Relaxed structures: HfZr2N3

A uniaxial stress strained HfZr2N3 along [11-20]. Positive strain is tensile. Indices refer to the conventional cell of the ordered crystal (P-3m1). On the cubic axes of the simpler crystal in which Zr and Hf aren't told apart, [11-20] is of the type <110>. The atoms and the rest of the lattice relaxed, so that the only stress is the imposed one.

HfZr2N3 (P-3m1), -2.4% uniaxial strain along [11-20], relaxed in r2SCAN (VASP):
{"group": "C2/m", "cell": {"a": 5.611, "b": 3.145, "c": 15.995, "beta": 90.46}, "sites": [["Hf", "4i", 0.1666, 0.5, 0.6658], ["N", "4i", 0.0002, 0, 0.7449], ["N", "4i", 0.1667, 0.5, 0.9166], ["N", "4i", 0.1668, 0.5, 0.4123], ["Zr", "2a", 0, 0, 0], ["Zr", "2c", 0, 0, 0.5], ["Zr", "4i", 0.1664, 0.5, 0.1672]]}

HfZr2N3 (P-3m1), -2.4% uniaxial strain along [11-20], relaxed in PBEsol (VASP):
{"group": "C2/m", "cell": {"a": 5.577, "b": 3.127, "c": 15.878, "beta": 90.51}, "sites": [["Hf", "4i", 0.1666, 0.5, 0.6659], ["N", "4i", 0.0001, 0, 0.7458], ["N", "4i", 0.1667, 0.5, 0.9165], ["N", "4i", 0.1668, 0.5, 0.4134], ["Zr", "2a", 0, 0, 0], ["Zr", "2c", 0, 0, 0.5], ["Zr", "4i", 0.1665, 0.5, 0.1673]]}

HfZr2N3 (P-3m1), -1.2% uniaxial strain along [11-20], relaxed in r2SCAN (VASP):
{"group": "C2/m", "cell": {"a": 5.597, "b": 3.184, "c": 15.926, "beta": 90.23}, "sites": [["Hf", "4i", 0.1666, 0.5, 0.6657], ["N", "4i", 0.0001, 0, 0.745], ["N", "4i", 0.1667, 0.5, 0.9165], ["N", "4i", 0.1668, 0.5, 0.4123], ["Zr", "2a", 0, 0, 0], ["Zr", "2c", 0, 0, 0.5], ["Zr", "4i", 0.1665, 0.5, 0.167]]}

HfZr2N3 (P-3m1), -1.2% uniaxial strain along [11-20], relaxed in PBEsol (VASP):
{"group": "C2/m", "cell": {"a": 5.563, "b": 3.165, "c": 15.806, "beta": 90.26}, "sites": [["Hf", "4i", 0.1667, 0.5, 0.6659], ["N", "4i", 0.0001, 0, 0.7459], ["N", "4i", 0.1666, 0.5, 0.9164], ["N", "4i", 0.1667, 0.5, 0.4134], ["Zr", "2a", 0, 0, 0], ["Zr", "2c", 0, 0, 0.5], ["Zr", "4i", 0.1666, 0.5, 0.1672]]}

HfZr2N3 (P-3m1), +1.2% uniaxial strain along [11-20], relaxed in r2SCAN (VASP):
{"group": "C2/m", "cell": {"a": 5.567, "b": 3.261, "c": 15.793, "beta": 90.23}, "sites": [["Hf", "4i", 0.1667, 0.5, 0.3344], ["N", "4i", 0.0001, 0, 0.7451], ["N", "4i", 0.1665, 0.5, 0.5876], ["N", "4i", 0.1667, 0.5, 0.0836], ["Zr", "2a", 0, 0, 0], ["Zr", "2c", 0, 0, 0.5], ["Zr", "4i", 0.1669, 0.5, 0.8331]]}

HfZr2N3 (P-3m1), +1.2% uniaxial strain along [11-20], relaxed in PBEsol (VASP):
{"group": "C2/m", "cell": {"a": 5.534, "b": 3.242, "c": 15.669, "beta": 90.26}, "sites": [["Hf", "4i", 0.1667, 0.5, 0.3342], ["N", "4i", 0.0001, 0, 0.7459], ["N", "4i", 0.1666, 0.5, 0.5865], ["N", "4i", 0.1667, 0.5, 0.0838], ["Zr", "2a", 0, 0, 0], ["Zr", "2c", 0, 0, 0.5], ["Zr", "4i", 0.1668, 0.5, 0.8329]]}

HfZr2N3 (P-3m1), +2.4% uniaxial strain along [11-20], relaxed in r2SCAN (VASP):
{"group": "C2/m", "cell": {"a": 5.553, "b": 3.3, "c": 15.732, "beta": 90.44}, "sites": [["Hf", "4i", 0.1668, 0.5, 0.3344], ["N", "4i", 0.0003, 0, 0.7451], ["N", "4i", 0.1664, 0.5, 0.5875], ["N", "4i", 0.1666, 0.5, 0.0836], ["Zr", "2a", 0, 0, 0], ["Zr", "2c", 0, 0, 0.5], ["Zr", "4i", 0.1672, 0.5, 0.8331]]}

HfZr2N3 (P-3m1), +2.4% uniaxial strain along [11-20], relaxed in PBEsol (VASP):
{"group": "C2/m", "cell": {"a": 5.52, "b": 3.28, "c": 15.607, "beta": 90.5}, "sites": [["Hf", "4i", 0.1668, 0.5, 0.3342], ["N", "4i", 0.0002, 0, 0.746], ["N", "4i", 0.1665, 0.5, 0.5865], ["N", "4i", 0.1666, 0.5, 0.0838], ["Zr", "2a", 0, 0, 0], ["Zr", "2c", 0, 0, 0.5], ["Zr", "4i", 0.167, 0.5, 0.8329]]}

HfZr2N3 (P-3m1), +2.4% uniaxial strain along [11-20], other dimensions held, relaxed in r2SCAN (VASP):
{"group": "C2/m", "cell": {"a": 5.582, "b": 3.3, "c": 15.857, "beta": 90.0}, "sites": [["Hf", "4i", 0.1668, 0.5, 0.3344], ["N", "4i", 0.0001, 0, 0.745], ["N", "4i", 0.1666, 0.5, 0.5878], ["N", "4i", 0.1666, 0.5, 0.0836], ["Zr", "2a", 0, 0, 0], ["Zr", "2c", 0, 0, 0.5], ["Zr", "4i", 0.167, 0.5, 0.8332]]}

HfZr2N3 (P-3m1), +2.4% uniaxial strain along [11-20], other dimensions held, relaxed in PBEsol (VASP):
{"group": "C2/m", "cell": {"a": 5.549, "b": 3.28, "c": 15.733, "beta": 90.0}, "sites": [["Hf", "4i", 0.1668, 0.5, 0.3342], ["N", "4i", 0, 0, 0.2542], ["N", "4i", 0.1666, 0.5, 0.5866], ["N", "4i", 0.1667, 0.5, 0.0837], ["Zr", "2a", 0, 0, 0], ["Zr", "2c", 0, 0, 0.5], ["Zr", "4i", 0.1668, 0.5, 0.833]]}
